Crystal record: SnSi2C2 (R3m)

The starting structure is that of Si (Fd-3m), with 1/5 of the Si replaced by Sn and 2/5 of the Si replaced by C in one ordered arrangement.

The geometry is from r2SCAN+rVV10 (VASP, 520 eV cutoff) under symmetry constraints.

Computing times, on virtual CPUs of a shared Intel Xeon server
Method | k-points | One run
r2SCAN+rVV10 (VASP) | 10×10×10 | 3.6 min on 12 CPUs
TM (VASP) | 10×10×10 | 5.3 min on 4 CPUs
HSE06 (VASP) | 10×10×10 | 3.8 h on 16 CPUs
One run is the wall time to compute the 10-atom cell from scratch, at fixed geometry with those k-points, plus any analysis of its bands, orbitals and charges, which differs between methods. HSE06 (VASP) takes its exact exchange from every second k-point along each axis.

A machine-learned potential finds that this structure, once disturbed, distorts and gains at least 25 meV per atom. The formation energy's elemental references include diamond-cubic C. The density of states is a broadened average over interpolated bands, and can be 20% or more from the value at the Fermi level itself.

The crystal is trigonal (R3m). Its primitive cell in POSCAR format:
SnSi2C2
1.0
3.182 0 0
-1.591 -2.7557 0
0 1.8371 -16.5131
C Si Sn
4 4 2
Direct
0.1184 0.2369 0.3553
0.8566 0.7133 0.5699
0.2398 0.4796 0.7195
0.6369 0.2737 0.9106
0.6735 0.347 0.0205
0.4628 0.9257 0.3885
0.5107 0.0213 0.532
0.8946 0.7891 0.6837
0.0724 0.1448 0.2173
0.2842 0.5684 0.8527

Property | r2SCAN+rVV10
Formation energy (eV/atom) | 0.270
Volume per atom (Å³) | 14.48
Density of states at E_F (states/eV per atom) | 0.11

It has no band gap in r2SCAN+rVV10. It has none in HSE06 either.

In r2SCAN+rVV10 it is unstable against its elements.